Relaxed structures: Ga2AlPAs2

In Ga2AlPAs2, one Al atom in 6 was replaced by Si or Pb. All runs used one cell of 36 atoms, in which the atoms and the lattice relaxed.

Ga2AlPAs2 (C2), relaxed in r2SCAN:
{"group": "C2", "cell": {"a": 5.601, "b": 16.779, "c": 5.601, "beta": 90.04}, "sites": [["Al", "4c", 0.2449, 0.5814, 0.2413], ["As", "2a", 0, 0.1677, 0], ["As", "2a", 0, 0.8337, 0], ["As", "2b", 0, 0.6656, 0.5], ["As", "2b", 0, 0.9999, 0.5], ["Ga", "4c", 0.241, 0.4164, 0.7496], ["Ga", "4c", 0.245, 0.2521, 0.2586], ["P", "2a", 0, 0.4984, 0], ["P", "2b", 0, 0.3348, 0.5]]}

Si substituting for Al in Ga2AlPAs2 (C2), 1 in 6, relaxed in r2SCAN:
36
Lattice="-5.621 0.0002 -5.6142 -2.7827 -8.3763 5.5867 -2.7871 8.3802 5.5905" pbc="T T T"
As -5.568 -0.018 -2.863
Ga -7.024 4.161 -1.465
Al -7.027 -1.383 -1.391
Ga -4.127 1.394 -1.427
As -5.604 -2.801 -0.015
P -8.388 0.031 -0.047
P -2.812 0.034 0.001
As -5.605 2.772 -0.031
As -8.402 5.603 -0.007
Si -6.965 6.996 1.329
Ga -6.972 -4.221 1.428
Al -4.181 -1.36 1.351
Ga -7.055 1.393 1.381
Ga -1.458 1.405 1.392
Ga -4.167 4.137 1.418
P -5.589 -5.597 2.779
As -8.397 -2.765 2.77
As -2.796 -2.772 2.786
As -5.613 0.006 2.804
P -8.401 2.756 2.786
P -2.791 2.782 2.805
As -5.602 5.631 2.763
Ga -4.216 -4.222 4.136
Ga -7.041 4.163 4.123
Al -7.035 -1.384 4.244
Ga -9.766 1.395 4.186
Ga -4.135 1.401 4.181
Al -4.225 7.055 4.234
As -2.788 -5.579 5.593
As -5.581 -2.805 5.582
P -8.432 -0.005 5.624
As -5.587 2.804 5.561
Al -4.139 -1.36 6.921
Ga -7.036 1.41 6.983
Ga -4.159 4.142 7.05
As -5.569 0.011 8.368

Si substituting for Al in Ga2AlPAs2 (C2), 1 in 6, relaxed in PBEsol:
36
Lattice="-5.614 -0.0007 -5.6055 -2.7801 -8.3587 5.5775 -2.784 8.3641 5.5836" pbc="T T T"
As -5.563 -0.017 -2.857
Ga -7.015 4.152 -1.463
Al -7.02 -1.38 -1.384
Ga -4.119 1.39 -1.425
As -5.596 -2.801 -0.014
P -8.377 0.038 -0.049
P -2.81 0.041 0.005
As -5.599 2.764 -0.032
As -8.39 5.586 -0.002
Al -4.177 -1.355 1.347
Si -6.958 6.984 1.327
Ga -6.962 -4.214 1.429
Ga -7.049 1.39 1.381
Ga -1.456 1.407 1.39
Ga -4.162 4.126 1.415
P -5.582 -5.588 2.774
As -8.387 -2.76 2.765
As -2.793 -2.766 2.781
As -5.608 0.008 2.802
P -8.391 2.744 2.786
P -2.789 2.777 2.803
As -5.597 5.62 2.756
Ga -4.212 -4.216 4.125
Ga -7.036 4.154 4.113
Al -7.03 -1.38 4.244
Ga -9.754 1.389 4.183
Ga -4.129 1.399 4.175
Al -4.222 7.046 4.233
As -2.784 -5.565 5.583
As -5.573 -2.805 5.573
P -8.423 -0.001 5.618
As -5.58 2.801 5.551
Al -4.131 -1.355 6.904
Ga -7.028 1.408 6.972
Ga -4.152 4.131 7.047
As -5.561 0.012 8.353

Pb substituting for Al in Ga2AlPAs2 (C2), 1 in 6, relaxed in r2SCAN:
36
Lattice="-5.6344 -0.0013 -5.6441 -2.83 -8.4701 5.655 -2.8146 8.4573 5.6434" pbc="T T T"
As -5.765 0.131 -2.661
Ga -7.061 4.144 -1.513
Ga -4.173 1.461 -1.371
Al -7.118 -1.384 -1.308
As -8.457 -5.657 0.006
As -5.642 -2.846 0.01
P -2.817 0.027 -0.007
As -5.644 2.839 0.024
Al -4.183 -1.387 1.348
Pb -7.012 7.045 1.344
Ga -7.098 1.41 1.415
Ga -1.472 1.417 1.397
Ga -7.026 -4.272 1.47
Ga -4.171 4.178 1.47
P -5.648 -5.671 2.838
As -8.463 -2.812 2.833
As -2.821 -2.805 2.832
As -5.606 -0.002 2.787
P -8.449 2.817 2.802
P -2.814 2.757 2.794
As -5.506 5.501 2.997
Ga -4.264 -4.267 4.198
Al -7.034 -1.373 4.238
Ga -4.176 1.4 4.234
Ga -9.808 1.456 4.193
Ga -7.085 4.135 4.246
Al -4.256 7.117 4.28
P -8.308 0.174 5.484
As -2.979 5.458 5.473
As -5.652 -2.837 5.655
P -2.854 0.02 5.685
As -5.638 2.769 5.681
Al -4.225 -1.388 7.034
Ga -7.084 1.415 7.081
Ga -4.229 4.173 7.102
As -5.646 -0.004 8.491

Pb substituting for Al in Ga2AlPAs2 (C2), 1 in 6, relaxed in PBEsol:
36
Lattice="-5.6453 -0.0012 -5.6499 -2.8132 -8.4561 5.6386 -2.7997 8.445 5.6288" pbc="T T T"
As -5.727 0.11 -2.713
Ga -7.059 4.141 -1.538
Ga -4.17 1.466 -1.393
Al -7.107 -1.379 -1.335
As -8.452 -5.629 -0.015
As -5.638 -2.835 -0.006
P -2.83 0.054 -0.006
As -5.647 2.839 0.008
Al -4.183 -1.381 1.338
Pb -7.007 6.947 1.327
Ga -7.092 1.404 1.395
Ga -1.455 1.414 1.386
Ga -7.016 -4.258 1.455
Ga -4.146 4.156 1.451
P -5.635 -5.649 2.818
As -8.45 -2.796 2.809
As -2.811 -2.79 2.817
As -5.607 0.004 2.78
P -2.797 2.746 2.791
P -8.432 2.812 2.78
As -5.455 5.492 3.005
Ga -4.251 -4.252 4.175
Al -7.032 -1.369 4.231
Ga -4.161 1.392 4.215
Ga -9.793 1.459 4.178
Ga -7.075 4.132 4.222
Al -4.243 7.16 4.267
As -3.004 5.446 5.432
P -8.339 0.144 5.505
As -5.633 -2.829 5.633
As -5.631 2.758 5.65
P -2.827 0.03 5.658
Al -4.194 -1.382 7.001
Ga -7.08 1.407 7.059
Ga -4.226 4.15 7.093
As -5.605 0.018 8.455
